Crystal record: Sr3YSi4 (Cm)

Sr3YSi4 was derived from YSi (Cmcm) by replacing 75% of the Y by Sr in an ordered pattern.

Method
The geometry is from r2SCAN (VASP, 450 eV cutoff) under symmetry constraints. Values from PBEsol (VASP) and the machine-learned potential PET-OMAD-S follow a separate relaxation.

Computing times, on virtual CPUs of a shared Intel Xeon server
Method | k-points | One run
r2SCAN (VASP) | 8×7×7 | 3.8 min on 4 CPUs
PBEsol (VASP) | 8×7×7 | 3.3 min on 2 CPUs
PET-OMAD-S | n/a | under 1 s on 1 CPU
One run is the wall time to compute the 8-atom cell from scratch, at fixed geometry with those k-points, plus any analysis of its bands, orbitals and charges, which differs between methods.

The density of states is a broadened average over interpolated bands, and can be 20% or more from the value at the Fermi level itself.

Properties
Formation energy (eV/atom): r2SCAN gives −0.563, PBEsol gives −0.550, PET-OMAD-S gives −0.556
Volume per atom (Å³): r2SCAN gives 25.99, PBEsol gives 25.10, PET-OMAD-S gives 24.96
Bulk modulus (GPa): PET-OMAD-S gives 51
Density of states within 0.4 eV of E_F (states/eV per atom): r2SCAN gives 0.51, PBEsol gives 0.54

It has no band gap in r2SCAN, and the states at the Fermi level are mainly Y d and Sr d.

Stability
At 0 K, PET-OMAD-S finds no imaginary vibration in a supercell of 64 atoms. Its r2SCAN energy of mixing from YSi and SrSi in the Cmcm structure is +77 meV/atom.

Structure
The crystal is monoclinic (Cm). Its primitive cell in JSON:
{"lattice_angstrom": [[2.3129, -5.6413, 0.0], [4.6309, 0.0022, 3.9794], [-4.6309, -0.0022, 3.9794]], "species": ["Si", "Si", "Si", "Si", "Sr", "Sr", "Sr", "Y"], "fractional": [[0.1123, 0.3516, 0.8984], [0.1321, 0.8371, 0.4129], [0.8611, 0.6622, 0.0926], [0.8611, 0.1574, 0.5878], [0.7098, 0.1976, 0.0524], [0.2876, 0.8049, 0.9487], [0.2876, 0.3013, 0.4451], [0.7485, 0.6878, 0.5622]]}